Relaxed structures: MnBi2Te4

A second layer was laid on a sheet of MnBi2Te4, in different stackings. The atoms and the in-plane lattice relaxed, and the threefold axis kept the layers from sliding.

A sheet of MnBi2Te4, spin-polarized, relaxed in PBE+D3(BJ) (VASP):
7
Lattice="4.2602 0 0 -2.1301 3.6895 0 0 0 23.7964" pbc="T T F"
Te 0 0 6.472
Bi 2.13 1.23 8.242
Te 0 2.46 10.393
Mn 0 0 11.898
Te 2.13 1.23 13.403
Bi 0 2.46 15.554
Te 0 0 17.325

A sheet of MnBi2Te4, two layers, parallel, Te over Bi, spin-polarized, relaxed in PBE+D3(BJ) (VASP):
14
Lattice="4.2607 0 0 -2.1303 3.6899 0 0 0 37.5391" pbc="T T F"
Te 0 0 6.432
Bi 2.13 1.23 8.201
Te 0 2.46 10.353
Mn 0 0 11.855
Te 2.13 1.23 13.359
Bi 0 2.46 15.502
Te 0 0 17.279
Te 0 2.46 20.26
Bi 0 0 22.037
Te 2.13 1.23 24.18
Mn 0 2.46 25.684
Te 0 0 27.186
Bi 2.13 1.23 29.338
Te 0 2.46 31.107

A sheet of MnBi2Te4, two layers, parallel, Te over Te, spin-polarized, relaxed in PBE+D3(BJ) (VASP):
14
Lattice="4.2565 0 0 -2.1282 3.6862 0 0 0 38.2391" pbc="T T F"
Te 0 0 6.393
Bi 2.128 1.229 8.165
Te 0 2.457 10.319
Mn 0 0 11.824
Te 2.128 1.229 13.328
Bi 0 2.457 15.477
Te 0 0 17.253
Te 0 0 20.986
Bi 2.128 1.229 22.763
Te 0 2.457 24.911
Mn 0 0 26.415
Te 2.128 1.229 27.92
Bi 0 2.457 30.074
Te 0 0 31.846

A sheet of MnBi2Te4, two layers, parallel, Te over a deeper Te, spin-polarized, relaxed in PBE+D3(BJ) (VASP):
14
Lattice="4.2695 0 0 -2.1347 3.6975 0 0 0 37.5391" pbc="T T F"
Te 0 0 6.607
Bi 2.135 1.232 8.372
Te 0 2.465 10.52
Mn 0 0 12.019
Te 2.135 1.232 13.52
Bi 0 2.465 15.659
Te 0 0 17.435
Te 2.135 1.232 20.104
Bi 0 2.465 21.88
Te 0 0 24.019
Mn 2.135 1.232 25.52
Te 0 2.465 27.019
Bi 0 0 29.167
Te 2.135 1.232 30.932

A sheet of MnBi2Te4, two layers, turned 180°, Te over Bi, spin-polarized, relaxed in PBE+D3(BJ) (VASP):
14
Lattice="4.2612 0 0 -2.1306 3.6903 0 0 0 37.5391" pbc="T T F"
Te 0 0 6.507
Bi 2.131 1.23 8.275
Te 0 2.46 10.427
Mn 0 0 11.928
Te 2.131 1.23 13.432
Bi 0 2.46 15.579
Te 0 0 17.361
Te 0 2.46 20.182
Bi 2.131 1.23 21.958
Te 0 0 24.107
Mn 0 2.46 25.609
Te 2.131 1.23 27.111
Bi 0 0 29.264
Te 0 2.46 31.033
